Crystal record: VAu2 (C2/m)

The starting structure is a calculated one from the Alexandria database (agm002323370).

Method
VASP relaxed the cell in r2SCAN, with PBE PAW potentials (V_sv, Au), a 500 eV cutoff, Gaussian smearing of 0.1 eV. A copy was also relaxed with PBEsol (VASP) and the machine-learned potential PET-OMAD-S.

Computing times, on virtual CPUs of a shared Intel Xeon server
Method | k-points | One run
r2SCAN (VASP) | 9×9×8 | not given
r2SCAN (GPAW) | 9×9×8 | 6.7 min on 6 CPUs
PBEsol (VASP) | 9×9×8 | not given
MS-B86bl (VASP) | 9×9×8 | not given
LAK (VASP) | 9×9×8 | not given
PET-OMAD-S | n/a | under 1 s on 1 CPU
PBEsol+DMFT (w2dynamics) | 8×8×8 | not given
One run is the wall time to compute the 6-atom cell from scratch, at fixed geometry with those k-points, plus any analysis of its bands, orbitals and charges, which differs between methods. DMFT's k-points and times are for primitive cells, which can have fewer atoms, and one run covers its bands and all the iterations of its loop.

The density of states is a broadened average over interpolated bands, and can be 20% or more from the value at the Fermi level itself.

Structure
The crystal is monoclinic (C2/m). Its primitive cell in fractional coordinates:
a, b, c = 4.879, 4.879, 4.871 Å; α, β, γ = 96.99°, 96.99°, 120.62°
V 0.1924 0.1924 0.2008
V 0.8076 0.8076 0.7992
Au 0.8871 0.5629 0.258
Au 0.1129 0.4371 0.742
Au 0.4371 0.1129 0.742
Au 0.5629 0.8871 0.258

Properties
Formation energy (eV/atom): r2SCAN gives −0.006, PBEsol gives −0.028, PET-OMAD-S gives −0.036
Volume per atom (Å³): r2SCAN gives 16.12, PBEsol gives 15.67, PET-OMAD-S gives 15.53
Bulk modulus (GPa): PET-OMAD-S gives 173
Density of states within 0.4 eV of E_F (states/eV per atom): r2SCAN gives 0.77, PBEsol gives 0.85

It has no band gap in r2SCAN, and the states at the Fermi level are mainly V d. Dynamical mean-field theory (PBEsol+DMFT in w2dynamics; U = 4.9 eV and J = 0.64 eV on V d) describes the paramagnet at 600 K. Such results depend on U and J. The paramagnet is a metal whose quasiparticles are damped, so its mass enhancement is rough. It has a mass enhancement of 2.2 and unscreened d moments of up to 1.3 μB.

Experiment
A sample of this composition has been made, with a cell that fits Cmcm (quoted by Schubert and Stolz, 1962).

Stability
At 0 K, PET-OMAD-S finds no imaginary vibration in a supercell of 48 atoms.